Relaxed structures: CdHgBr2I2

Biaxial strain was applied to CdHgBr2I2 in the (001) plane. Positive strain is tensile. Indices refer to the conventional cell of the ordered crystal (P-4m2). The atoms and the rest of the lattice relaxed, so that the only stress is the imposed one.

CdHgBr2I2 (P-4m2), -3% biaxial strain in the (001) plane, relaxed in PBE+D3(BJ) (VASP):
{"group": "P-4m2", "cell": {"a": 4.186, "c": 12.327}, "sites": [["Br", "2g", 0, 0.5, 0.3656], ["Cd", "1b", 0.5, 0.5, 0], ["Hg", "1d", 0, 0, 0.5], ["I", "2g", 0, 0.5, 0.8494]]}

CdHgBr2I2 (P-4m2), -1.5% biaxial strain in the (001) plane, relaxed in PBE+D3(BJ) (VASP):
{"group": "P-4m2", "cell": {"a": 4.251, "c": 12.075}, "sites": [["Br", "2g", 0, 0.5, 0.3657], ["Cd", "1b", 0.5, 0.5, 0], ["Hg", "1d", 0, 0, 0.5], ["I", "2g", 0, 0.5, 0.8488]]}

CdHgBr2I2 (P-4m2), +1.5% biaxial strain in the (001) plane, relaxed in PBE+D3(BJ) (VASP):
{"group": "P-4m2", "cell": {"a": 4.38, "c": 11.517}, "sites": [["Br", "2g", 0, 0.5, 0.3656], ["Cd", "1b", 0.5, 0.5, 0], ["Hg", "1d", 0, 0, 0.5], ["I", "2g", 0, 0.5, 0.8468]]}

CdHgBr2I2 (P-4m2), +3% biaxial strain in the (001) plane, relaxed in PBE+D3(BJ) (VASP):
{"group": "P-4m2", "cell": {"a": 4.445, "c": 11.222}, "sites": [["Br", "2g", 0, 0.5, 0.3655], ["Cd", "1b", 0.5, 0.5, 0], ["Hg", "1d", 0, 0, 0.5], ["I", "2g", 0, 0.5, 0.8457]]}

CdHgBr2I2 (P-4m2), +3% biaxial strain in the (001) plane, other dimensions held, relaxed in PBE+D3(BJ) (VASP):
{"group": "P-4m2", "cell": {"a": 4.445, "c": 11.809}, "sites": [["Br", "2g", 0, 0.5, 0.3707], ["Cd", "1b", 0.5, 0.5, 0], ["Hg", "1d", 0, 0, 0.5], ["I", "2g", 0, 0.5, 0.8518]]}
